Relaxed structures: CdZn3S4

One point defect at a time was put into CdZn3S4: Cd-on-S antisite (site 1 of 4); Zn vacancy (site 1 of 3). The perfect cell has 32 atoms. Its lattice was held, and the atoms relaxed.

A neutral Cd-on-S antisite (site 1 of 4) in CdZn3S4 (P3m1), 32-atom cell, relaxed in PBE (GPAW):
{"group": "P3m1", "cell": {"a": 7.838, "c": 12.94}, "sites": [["Cd", "1b", "1/3", "2/3", 0.0633], ["Cd", "1b", "1/3", "2/3", 0.2774], ["Cd", "3d", 0.3306, 0.1653, 0.2424], ["S", "1a", 0, 0, 0.3268], ["S", "1a", 0, 0, 0.8056], ["S", "1c", "2/3", "1/3", 0.5674], ["S", "3d", 0.1666, 0.3332, 0.5663], ["S", "3d", 0.331, 0.1655, 0.0468], ["S", "3d", 0.5004, 0.0008, 0.8058], ["S", "3d", 0.5066, 0.0131, 0.3313], ["Zn", "1a", 0, 0, 0.5084], ["Zn", "1a", 0, 0, 0.9859], ["Zn", "1c", "2/3", "1/3", 0.7478], ["Zn", "3d", 0.1665, 0.3331, 0.7484], ["Zn", "3d", 0.5012, 0.0024, 0.5117], ["Zn", "3d", 0.511, 0.022, 0.9865]]}

A neutral Zn vacancy (site 1 of 3) in CdZn3S4 (P3m1), 32-atom cell, spin-polarized, relaxed in PBE (GPAW):
{"group": "P3m1", "cell": {"a": 7.838, "c": 12.94}, "sites": [["Cd", "1c", "2/3", "1/3", 0.2469], ["Cd", "3d", 0.1665, 0.333, 0.2445], ["S", "1a", 0, 0, 0.568], ["S", "1b", "1/3", "2/3", 0.3281], ["S", "1b", "1/3", "2/3", 0.8073], ["S", "1c", "2/3", "1/3", 0.0512], ["S", "3d", 0.1664, 0.3328, 0.0486], ["S", "3d", 0.3324, 0.1662, 0.3293], ["S", "3d", 0.3405, 0.1702, 0.8081], ["S", "3d", 0.5001, 0.0002, 0.5675], ["Zn", "1b", "1/3", "2/3", 0.5112], ["Zn", "1b", "1/3", "2/3", 0.9889], ["Zn", "3d", 0.3286, 0.1643, 0.5131], ["Zn", "3d", 0.3344, 0.1672, 0.9868], ["Zn", "3d", 0.5019, 0.0037, 0.7516]]}
